Relaxed structures: Ga2AlAs3

One point defect at a time was put into strained Ga2AlAs3: As-on-Ga antisite; As vacancy (next to 1 Al and 3 Ga); Li interstitial. The perfect cell has 30 atoms. Its lattice was held, and the atoms relaxed.

Ga2AlAs3 (Cm), under -1% of biaxial strain in the (001) plane, relaxed in PBEsol (GPAW):
{"group": "Cm", "cell": {"a": 6.992, "b": 11.907, "c": 3.973, "beta": 124.63}, "sites": [["Al", "2a", 0.0009, 0, 0.0007], ["As", "2a", 0.2493, 0, 0.7492], ["As", "4b", 0.2501, 0.3338, 0.7503], ["Ga", "4b", 0.4998, 0.1669, 0.9998]]}

A neutral As-on-Ga antisite in Ga2AlAs3 (Cm), under -1% of biaxial strain in the (001) plane, 30-atom cell, relaxed in PBEsol (GPAW):
30
Lattice="-5.9533 5.9596 -2.877 5.9533 5.9596 -2.877 0 -7.9462 -5.7539" pbc="T T T"
Al -0.006 3.973 -11.472
As 0.014 1.973 -10.075
Ga -1.989 1.972 -8.667
Ga -1.96 -1.98 -8.589
Ga 1.985 1.975 -8.618
As -1.91 3.971 -7.258
As -1.994 -3.99 -7.192
As 1.977 -3.95 -7.209
As -1.972 0.024 -7.187
As 1.982 -0.006 -7.188
As 1.964 3.963 -7.191
Al -0.005 -3.992 -5.785
Ga -3.966 -0.03 -5.771
Al 0.001 0.029 -5.762
Ga 3.972 0.026 -5.765
As -3.986 3.976 -5.752
Ga 3.948 3.974 -5.757
Al 0 3.975 -5.74
Al -0.008 7.933 -5.737
As -0.102 -1.988 -4.417
As -0.001 -5.947 -4.322
As -3.968 1.879 -4.251
As 0.005 1.991 -4.312
As 3.979 1.993 -4.312
As 3.993 5.945 -4.304
As -0.008 5.956 -4.311
As -3.962 6.064 -4.229
Ga -1.968 1.966 -2.861
Ga 1.993 2.014 -2.881
Ga 1.992 5.973 -2.892

A neutral As vacancy (next to 1 Al and 3 Ga) in Ga2AlAs3 (Cm), under -1% of biaxial strain in the (001) plane, 30-atom cell, relaxed in PBEsol (GPAW):
29
Lattice="-5.9533 5.9596 -2.877 5.9533 5.9596 -2.877 0 -7.9462 -5.7539" pbc="T T T"
As 0.074 1.989 -10.123
As 0.007 5.956 -10.047
Ga -1.923 1.939 -8.67
Ga 2.001 -2.002 -8.585
Ga 2.01 2.16 -8.605
As 1.991 -4.052 -7.179
As -2.012 -3.963 -7.233
As -1.997 0.01 -7.159
As 1.974 0.08 -7.19
As -1.963 3.915 -7.2
As 1.976 4.222 -7.19
Al -0.035 -4.018 -5.777
Ga -3.97 3.502 -5.774
Al 0.329 7.934 -5.787
Al 0.006 0.022 -5.717
Ga 3.952 0.011 -5.732
Ga -3.979 0.474 -5.698
Al 0.009 3.962 -5.723
Ga 3.955 3.983 -5.727
As -3.962 5.726 -4.42
As -0.02 -2.038 -4.329
As -0.159 1.985 -4.251
As 4.111 1.984 -4.267
As 0.027 5.983 -4.307
As 3.971 5.997 -4.296
Ga 1.978 1.88 -2.894
Ga -2.41 1.986 -2.926
Al -5.885 5.976 -2.906
Ga -2.039 5.981 -2.903

A neutral Li interstitial in Ga2AlAs3 (Cm), under -1% of biaxial strain in the (001) plane, 30-atom cell, relaxed in PBEsol (GPAW):
31
Lattice="-5.9533 5.9596 -2.877 5.9533 5.9596 -2.877 0 -7.9462 -5.7539" pbc="T T T"
As 0.064 2.019 -10.056
Al -5.889 -1.954 -8.612
Ga -1.953 -2.017 -8.584
Ga 2.081 -2.017 -8.584
Li 0.064 -0.001 -8.595
Ga -1.956 2.013 -8.585
Ga 2.084 2.013 -8.585
As -5.889 0.007 -7.164
As -1.901 -3.986 -7.144
As 2.029 -3.986 -7.144
As -1.95 -0.001 -7.112
As 2.078 -0.001 -7.112
As -1.92 3.975 -7.134
As 2.048 3.975 -7.134
Al 0.064 7.948 -5.756
Al 0.064 -3.963 -5.701
Ga -3.954 0.001 -5.674
Al 0.064 0.003 -5.667
Ga 4.082 0.001 -5.674
Al 0.064 3.932 -5.726
Ga -3.911 3.975 -5.711
Ga 4.039 3.975 -5.711
As 0.064 -1.988 -4.272
As -3.899 1.998 -4.271
As 0.064 1.992 -4.26
As 4.027 1.998 -4.271
As 0.064 5.934 -4.307
As -3.914 5.958 -4.277
As 4.042 5.958 -4.277
Ga -1.924 1.981 -2.831
Ga 2.052 1.981 -2.831
